Magnetic moments of Cs2Cr2Al2O7 (Imm2)

The starting structure is that of Cs2Al2As2O7 (Imm2), with Al replaced by Cr, and As replaced by Al.

VASP relaxed the atoms and the lattice in PBE+U, with PBE PAW potentials (O, Al, Cr_pv, Cs_sv), a 520 eV cutoff, Gaussian smearing of 0.05 eV, U = 3.7 eV on Cr d and 5×5×5 k-points along the computed cell's own vectors. r2SCAN was run once at that geometry, with no U, from the same starting spins. Its potential for Cr has the 3p shell in the core. The spins are collinear and spin–orbit coupling is left out, so no moment has an orbital part. An atom's moment is the part within a sphere round it, so the atoms' moments needn't add up to the cell's. In a test, such moments on V to Ni lay typically 0.2 to 0.4 μB from measured ordered moments. In a test, a search of spin orders like the one below ended with antiparallel spins for three in four known antiferromagnets, and with parallel ones for seven in eight ferromagnets.

Computing times, on virtual CPUs of a shared server
Method | k-points | Work | Runs | Total CPU time
PBE+U (VASP) | 5×5×5 | 1 cell of 13 atoms, relaxed | 6 | 3.2 h
r2SCAN (VASP) | 5×5×5 | 1 cell of 13 atoms, fixed geometry | 1 | 38 min
A total includes any relaxation, mostly from another method's geometry, and further runs for band edges, spin states, other properties or references, whose cells and meshes can differ.

The atoms moved far, or the cell changed much in shape, as it relaxed. So its bonds may not be those of the starting structure. The PBE+U formation energy is against the pure elements, each relaxed by the same method but with no U on Cr. It includes the fitted corrections of Wang et al. (2021) that the Materials Project uses: −0.687 eV for each O and −1.999 eV for each Cr. In a test on known compounds, such values lay typically 0.05 eV per atom from measured enthalpies, and over 0.18 in one case of ten. It doesn't show whether the crystal is stable against other compounds.

The crystal is orthorhombic, Imm2 (No. 44), with a = 5.728 Å, b = 8.893 Å, c = 9.927 Å. These and the sites are of the conventional cell, and the computed one has 13 atoms.

Element | Site | Position | Spin moment in PBE+U (μB) | Spin moment in r2SCAN (μB)
O | 8e | 0.2468, 0.2586, 0.4748 | −0.02 | 0.00
O | 2a | 0, 0, 0.1295 | −0.04 | −0.02
O | 4d | 0, 0.3048, 0.2234 | −0.02 | 0.01
Al | 4d | 0, 0.3512, 0.3990 | 0.00 | 0.00
Cr | 4d | 0, 0.1959, 0.0728 | 2.04 | 1.92
Cs | 2a | 0, 0, 0.6544 | 0.00 | 0.00
Cs | 2b | 1/2, 0, 0.2959 | 0.00 | 0.00

Net spin moment of the 13-atom cell: PBE+U gives 4.00 μB, r2SCAN gives 3.99 μB
Formation energy: PBE+U gives −2.265 eV/atom
Volume: PBE+U gives 19.45 Å³ per atom

In PBE+U the state given has parallel spins, and a gap at the computed k-points. Its spins started with sizes of 4 μB on Cr. The crystal was first relaxed from a start with parallel spins, and two other patterns of signs were then tried at that geometry. The first state is the one given. The nearest other had antiparallel spins that cancel, and lay 5 meV per atom of Cr above it. So small a difference leaves the true order open. The relaxation kept the symmetry of the atoms and their starting spins. Any distortions of under 0.02 Å were then averaged out.